Computed properties of PdAuCuSn2 (P3m1)

The starting structure is that of Pd2AuSn2 (P3m1), with 1/2 of the Pd replaced by Cu in one ordered arrangement.

Method
r2SCAN: meta-GGA DFT (our DFT code), gave the structure
PBEsol: plane-wave DFT (our DFT code), relaxed for itself
PET-OMAD-S: machine-learned potential, relaxed for itself

Computing times, on virtual CPUs of a shared Intel Xeon (Granite Rapids) server
Method | k-points | One run
r2SCAN (our DFT code) | 8×8×3 | 2 min on 2 CPUs
r2SCAN (VASP) | 8×8×3 | not given
PBEsol (our DFT code) | 8×8×3 | 2.2 min on 1 CPU
PET-OMAD-S | n/a | under 1 s on 1 CPU
One run is the wall time to compute the 10-atom cell from scratch, at fixed geometry with those k-points, plus any analysis of its bands, orbitals and charges, which differs between methods.

The density of states is a broadened average over interpolated bands, and can be 20% or more from the value at the Fermi level itself.

Structure
Trigonal, P3m1 (No. 156), with a = 4.471 Å, c = 10.992 Å
Cu 1b (1/3, 2/3, 0.3825), 1a (0, 0, 0.2561)
Pd 1b (1/3, 2/3, 0.8870), 1a (0, 0, 0.7488)
Sn 1b (1/3, 2/3, 0.1338), 1c (2/3, 1/3, 0.3504), 1b (1/3, 2/3, 0.6287), 1c (2/3, 1/3, 0.8469)
Au 1a (0, 0, 0.0198), 1a (0, 0, 0.4960)

Properties
Formation energy (eV/atom): r2SCAN gives −0.161, PBEsol gives −0.226, PET-OMAD-S gives −0.235
Volume per atom (Å³): r2SCAN gives 19.03, PBEsol gives 18.67, PET-OMAD-S gives 18.62
Bulk modulus (GPa): PET-OMAD-S gives 104
Density of states at E_F (states/eV per atom): r2SCAN gives 0.32, PBEsol gives 0.34
Highest phonon at Γ (cm⁻¹): PBEsol gives 206, PET-OMAD-S gives 214

It has no band gap in r2SCAN.

Stability
At 0 K, PBEsol finds no imaginary vibration at the zone centre, though PET-OMAD-S finds a vibration that is very soft or unstable.